Computed properties of LaYSb2B2N2 (P4mm)

LaYSb2B2N2 was built from LaYIr2B2N2 (P4mm) by replacing Ir by Sb.

Method
Structure relaxed by r2SCAN in our DFT code. Relaxed separately: PBEsol (our DFT code), the machine-learned potential PET-OMat-S and revTPSS (VASP).

Computing times, on virtual CPUs of a shared AMD EPYC server
Method | k-points | One run
r2SCAN (our DFT code) | 10×10×5 | 62 s on 1 CPU
PBEsol (our DFT code) | 10×10×5 | 45 s on 1 CPU
revTPSS (VASP) | 10×10×5 | not given
HSE06 (our DFT code) | 8×8×4 | 2.1 min on 4 CPUs
HSE12s (our DFT code) | 8×8×4 | 87 s on 4 CPUs
PET-OMat-S | n/a | under 1 s on 1 CPU
One run is the wall time to compute the 8-atom cell from scratch, at fixed geometry with those k-points, plus any analysis of its bands, orbitals and charges, which differs between methods.

An atom moved by 0.8 Å as the cell relaxed, so its bonds may not be those that it was built with. A machine-learned potential finds that this structure, once disturbed, distorts and gains at least 279 meV per atom. The density of states is a broadened average over interpolated bands, and can be 20% or more from the value at the Fermi level itself.

Structure
The crystal is tetragonal (P4mm). Its primitive cell in fractional coordinates:
a, b, c = 4.197, 4.197, 8.688 Å; α, β, γ = 90°, 90°, 90°
B 0 0 0.3949
B 0.5 0.5 0.9511
N 0 0 0.2452
N 0.5 0.5 0.1004
Y 0.5 0.5 0.3634
La 0 0 0.9673
Sb 0.5 0 0.655
Sb 0 0.5 0.655

Properties
Formation energy (eV/atom): r2SCAN gives −0.470, PBEsol gives −0.408, PET-OMat-S gives −0.386, revTPSS gives −0.433
Volume per atom (Å³): r2SCAN gives 19.13, PBEsol gives 17.68, PET-OMat-S gives 19.08, revTPSS gives 18.20
Density of states at E_F (states/eV per atom): r2SCAN gives 0.25, PBEsol gives 0.39, revTPSS gives 0.30
Highest phonon at Γ (cm⁻¹): PBEsol gives 1441, PET-OMat-S gives 1512

It has no band gap in r2SCAN. It has none in HSE06 or HSE12s either.

Stability
At 0 K, PBEsol finds it unstable, with imaginary vibration at the zone centre (down to 163i cm⁻¹).